Ir3Cu (R-3m)

Ir3Cu was built from Ir3Pt (R-3m) by replacing Pt by Cu.

Method
Structure relaxed by PBEsol in the program VASP. Also run on that structure: the hybrid HSE06 (our DFT code). Relaxed separately: the machine-learned potential MACE-MPA-0 and r2SCAN (our DFT code).

Computing times, on virtual CPUs of a shared AMD EPYC server
Method | k-points | One run
PBEsol (VASP) | 15×15×15 | not given
r2SCAN (our DFT code) | 15×15×15 | 53 s on 1 CPU
MVS (VASP) | 15×15×15 | not given
HSE06 (our DFT code) | 12×12×12 | 34 s on 12 CPUs
HSE03 (our DFT code) | 12×12×12 | 36 s on 12 CPUs
MACE-MPA-0 | n/a | under 1 s on 1 CPU
One run is the wall time to compute the 4-atom cell from scratch, at fixed geometry with those k-points, plus any analysis of its bands, orbitals and charges, which differs between methods.

The Fermi velocity is from interpolated bands, which at times puts it 10 to 20% too low. HSE06 tends to make a metal's bands too wide and its moments too large, so a GGA is often nearer to measurement. The density of states is a broadened average over interpolated bands, and can be 20% or more from the value at the Fermi level itself.

Properties
Property | PBEsol | HSE06 | MACE-MPA-0 | r2SCAN
Formation energy (eV/atom) | 0.056 | n/a | 0.063 | 0.049
Volume per atom (Å³) | 13.55 | n/a | 13.99 | 13.67
Bulk modulus (GPa) | n/a | n/a | 316 | 311
Density of states at E_F (states/eV per atom) | 0.80 | 0.58 | n/a | 0.75
Shear modulus (GPa) | n/a | n/a | 140 | 165
Debye temperature from elasticity (K) | n/a | n/a | 375 | 404
Highest phonon at Γ (cm⁻¹) | n/a | n/a | 216 | 249
Mean Fermi velocity (10⁵ m/s) | 5.6 | 7.2 | n/a | 5.8

It has no band gap in PBEsol, and the states at the Fermi level are mainly Ir d. It has none in HSE06 or HSE03 either.

Stability
At 0 K, r2SCAN finds no imaginary vibration at the zone centre. In PBEsol it is unstable against its elements.

Structure
{"space_group": "R-3m (No. 166, hexagonal axes)", "abc_angstrom": [2.697, 2.697, 25.815], "angles": [90, 90, 120], "sites": [["Ir", "3a", 0, 0, 0], ["Ir", "6c", 0, 0, 0.2484], ["Cu", "3b", 0, 0, 0.5]]}